Relaxed structures: Li2HOI

Shear strain was applied to Li2HOI between [100] and [010]. The strain is the decrease of the right angle between them, in hundredths of a radian. Only the atoms relaxed in the strained cells.

Li2HOI (Pnma), relaxed in RPBE (SIESTA):
{"group": "Pnma", "cell": {"a": 10.919, "b": 5.828, "c": 6.652}, "sites": [["H", "4c", 0.0509, 0.25, 0.7133], ["I", "4c", 0.179, 0.25, 0.0717], ["Li", "8d", 0.1078, 0.5005, 0.4329], ["O", "4c", 0.0177, 0.25, 0.5748]]}

Li2HOI (Pnma), +1.8% shear strain between [100] and [010], relaxed in PBE (VASP):
{"group": "P2_1/c", "cell": {"a": 5.624, "b": 6.6, "c": 10.586, "beta": 91.03}, "sites": [["H", "4e", 0.2487, 0.7207, 0.9466], ["I", "4e", 0.2521, 0.0781, 0.8211], ["Li", "4e", 0.0018, 0.5685, 0.1065], ["Li", "4e", 0.499, 0.0627, 0.3921], ["O", "4e", 0.2494, 0.5821, 0.9801]]}

Li2HOI (Pnma), +1.8% shear strain between [100] and [010], relaxed in RPBE (SIESTA):
{"group": "P2_1/c", "cell": {"a": 5.828, "b": 6.643, "c": 10.93, "beta": 91.03}, "sites": [["H", "4e", 0.2488, 0.7134, 0.9491], ["I", "4e", 0.2521, 0.0713, 0.8208], ["Li", "4e", 0.0019, 0.5706, 0.1069], ["Li", "4e", 0.499, 0.0641, 0.3915], ["O", "4e", 0.2494, 0.5747, 0.9823]]}

Li2HOI (Pnma), +3.6% shear strain between [100] and [010], relaxed in PBE (VASP):
{"group": "P2_1/c", "cell": {"a": 5.625, "b": 6.6, "c": 10.587, "beta": 92.06}, "sites": [["H", "4e", 0.2474, 0.7207, 0.9467], ["I", "4e", 0.2543, 0.0783, 0.8211], ["Li", "4e", 0.0032, 0.5712, 0.1058], ["Li", "4e", 0.4976, 0.0596, 0.3913], ["O", "4e", 0.2487, 0.5821, 0.9801]]}

Li2HOI (Pnma), +3.6% shear strain between [100] and [010], relaxed in RPBE (SIESTA):
{"group": "P2_1/c", "cell": {"a": 5.829, "b": 6.643, "c": 10.932, "beta": 92.06}, "sites": [["H", "4e", 0.2476, 0.7135, 0.9493], ["I", "4e", 0.2541, 0.0716, 0.8208], ["Li", "4e", 0.0033, 0.5734, 0.1062], ["Li", "4e", 0.4974, 0.0606, 0.3907], ["O", "4e", 0.2488, 0.5748, 0.9824]]}

Li2HOI (Pnma), +5.4% shear strain between [100] and [010], relaxed in PBE (VASP) (doubtful):
{"group": "P2_1/c", "cell": {"a": 5.626, "b": 6.6, "c": 10.589, "beta": 93.09}, "sites": [["H", "4e", 0.2461, 0.7207, 0.9466], ["I", "4e", 0.2563, 0.0783, 0.8211], ["Li", "4e", 0.0045, 0.5741, 0.105], ["Li", "4e", 0.496, 0.0567, 0.3906], ["O", "4e", 0.2481, 0.5821, 0.9801]]}

Li2HOI (Pnma), +5.4% shear strain between [100] and [010], relaxed in RPBE (SIESTA):
{"group": "P2_1/c", "cell": {"a": 5.83, "b": 6.643, "c": 10.934, "beta": 93.09}, "sites": [["H", "4e", 0.2463, 0.7135, 0.9491], ["I", "4e", 0.2563, 0.0717, 0.8207], ["Li", "4e", 0.0046, 0.5766, 0.1054], ["Li", "4e", 0.4958, 0.0576, 0.3899], ["O", "4e", 0.2482, 0.5748, 0.9824]]}
